Relaxed structures: VO2

In VO2 at 6 GPa, every V atom was replaced by Nb or W. Each began in the structure of VO2, and the atoms and the lattice relaxed at 6 GPa within its symmetry.

VO2 (Fm-3m), at 6 GPa, spin-polarized, relaxed in PBEsol (VASP):
{"group": "Fm-3m", "cell": {"a": 4.666}, "sites": [["O", "8c", 0.25, 0.25, 0.25], ["V", "4a", 0, 0, 0]]}

VO2 (Fm-3m), at 6 GPa, spin-polarized, relaxed in WC (GPAW):
{"group": "Fm-3m", "cell": {"a": 4.681}, "sites": [["O", "8c", 0.25, 0.25, 0.25], ["V", "4a", 0, 0, 0]]}

VO2 (Fm-3m), at 6 GPa, spin-polarized, relaxed in r2SCAN (VASP):
{"group": "Fm-3m", "cell": {"a": 4.683}, "sites": [["O", "8c", 0.25, 0.25, 0.25], ["V", "4a", 0, 0, 0]]}

VO2 (Fm-3m), at 6 GPa, spin-polarized, relaxed in optB88-vdW (SIESTA):
{"group": "Fm-3m", "cell": {"a": 4.714}, "sites": [["O", "8c", 0.25, 0.25, 0.25], ["V", "4a", 0, 0, 0]]}

NbO2 (Fm-3m), at 6 GPa, relaxed in PBEsol (VASP):
{"group": "Fm-3m", "cell": {"a": 4.911}, "sites": [["Nb", "4a", 0, 0, 0], ["O", "8c", 0.25, 0.25, 0.25]]}

NbO2 (Fm-3m), at 6 GPa, relaxed in WC (GPAW):
{"group": "Fm-3m", "cell": {"a": 4.907}, "sites": [["Nb", "4a", 0, 0, 0], ["O", "8c", 0.25, 0.25, 0.25]]}

NbO2 (Fm-3m), at 6 GPa, relaxed in optB88-vdW (SIESTA):
{"group": "Fm-3m", "cell": {"a": 4.974}, "sites": [["Nb", "4a", 0, 0, 0], ["O", "8c", 0.25, 0.25, 0.25]]}

WO2 (Fm-3m), at 6 GPa, relaxed in PBEsol (VASP):
{"group": "Fm-3m", "cell": {"a": 4.866}, "sites": [["O", "8c", 0.25, 0.25, 0.25], ["W", "4a", 0, 0, 0]]}

WO2 (Fm-3m), at 6 GPa, relaxed in WC (GPAW):
{"group": "Fm-3m", "cell": {"a": 4.862}, "sites": [["O", "8c", 0.25, 0.25, 0.25], ["W", "4a", 0, 0, 0]]}

WO2 (Fm-3m), at 6 GPa, relaxed in r2SCAN (VASP):
{"group": "Fm-3m", "cell": {"a": 4.889}, "sites": [["O", "8c", 0.25, 0.25, 0.25], ["W", "4a", 0, 0, 0]]}

WO2 (Fm-3m), at 6 GPa, relaxed in optB88-vdW (SIESTA):
{"group": "Fm-3m", "cell": {"a": 4.918}, "sites": [["O", "8c", 0.25, 0.25, 0.25], ["W", "4a", 0, 0, 0]]}
